Relaxed structures: Sc2AlN3

A uniaxial stress strained Sc2AlN3 along [100]. Positive strain is tensile. Indices refer to the conventional cell of the ordered crystal (C2/m). On the cubic axes of the simpler crystal in which Sc and Al aren't told apart, [100] is of the type <552>. The atoms and the rest of the lattice relaxed, so that the only stress is the imposed one.

Sc2AlN3 (C2/m), -1.5% uniaxial strain along [100], relaxed in PBEsol (VASP):
{"group": "C2/m", "cell": {"a": 15.714, "b": 3.079, "c": 5.367, "beta": 108.79}, "sites": [["Al", "4i", 0.0844, 0, 0.9213], ["N", "2b", 0, 0.5, 0], ["N", "2c", 0, 0, 0.5], ["N", "4i", 0.1603, 0.5, 0.8411], ["N", "4i", 0.1657, 0, 0.3229], ["Sc", "4i", 0.0805, 0.5, 0.4087], ["Sc", "4i", 0.2478, 0, 0.7507]]}

Sc2AlN3 (C2/m), -3% uniaxial strain along [100], relaxed in PBEsol (VASP):
{"group": "C2/m", "cell": {"a": 15.475, "b": 3.084, "c": 5.382, "beta": 108.49}, "sites": [["Al", "4i", 0.0844, 0, 0.9226], ["N", "2b", 0, 0.5, 0], ["N", "2c", 0, 0, 0.5], ["N", "4i", 0.1602, 0.5, 0.8417], ["N", "4i", 0.1658, 0, 0.323], ["Sc", "4i", 0.0804, 0.5, 0.4082], ["Sc", "4i", 0.2475, 0, 0.7511]]}

Sc2AlN3 (C2/m), -4.5% uniaxial strain along [100], relaxed in PBEsol (VASP):
{"group": "C2/m", "cell": {"a": 15.236, "b": 3.091, "c": 5.401, "beta": 108.27}, "sites": [["Al", "4i", 0.0845, 0, 0.9242], ["N", "2b", 0, 0.5, 0], ["N", "2c", 0, 0, 0.5], ["N", "4i", 0.1602, 0.5, 0.8425], ["N", "4i", 0.1658, 0, 0.3229], ["Sc", "4i", 0.0804, 0.5, 0.4075], ["Sc", "4i", 0.2472, 0, 0.7515]]}

Sc2AlN3 (C2/m), -4.5% uniaxial strain along [100], other dimensions held, relaxed in PBEsol (VASP):
{"group": "C2/m", "cell": {"a": 15.236, "b": 3.074, "c": 5.329, "beta": 108.35}, "sites": [["Al", "4i", 0.084, 0, 0.9222], ["N", "2b", 0, 0.5, 0], ["N", "2c", 0, 0, 0.5], ["N", "4i", 0.16, 0.5, 0.8414], ["N", "4i", 0.1657, 0, 0.3224], ["Sc", "4i", 0.0807, 0.5, 0.4085], ["Sc", "4i", 0.2472, 0, 0.7512]]}
